Computed properties of InAl2N2As (Imm2)

InAl2N2As was built from GaAl2P2As (Imm2; itself made from AlP by substitution) by replacing Ga by In, then replacing P by N.

We optimised the atoms and lattice with plane-wave PBEsol in VASP, keeping the symmetry. For comparison we relaxed it with the machine-learned potential PET-OMAD-S.

Computing times, on virtual CPUs of a shared server
Method | k-points | One run
PBEsol (VASP) | 9×9×9 | 3.3 min on 1 CPU
PET-OMAD-S | n/a | under 1 s on 1 CPU
One run is the wall time to compute the 6-atom cell from scratch, at fixed geometry with those k-points, plus any analysis of its bands, orbitals and charges, which differs between methods.

The density of states is a broadened average over interpolated bands, and can be 20% or more from the value at the Fermi level itself.

Property | PBEsol | PET-OMAD-S
Formation energy (eV/atom) | −0.561 | −0.578
Volume per atom (Å³) | 15.24 | 15.21
Bulk modulus (GPa) | n/a | 120
Density of states at E_F (states/eV per atom) | 0.20 | n/a

It has no band gap in PBEsol.

At 0 K, PET-OMAD-S finds no imaginary vibration in a supercell of 48 atoms.

data_InAl2N2As
_symmetry_space_group_name_H-M 'Imm2'
_symmetry_Int_Tables_number 44
_cell_length_a 3.373
_cell_length_b 3.619
_cell_length_c 14.986
_cell_angle_alpha 90
_cell_angle_beta 90
_cell_angle_gamma 90
loop_
_atom_site_label
_atom_site_fract_x
_atom_site_fract_y
_atom_site_fract_z
Al1 0 0 0.0079
Al2 0 0 0.6303
N1 0 0.5 0.4468
N2 0 0.5 0.0661
In1 0 0 0.3643
As1 0.5 0 0.2347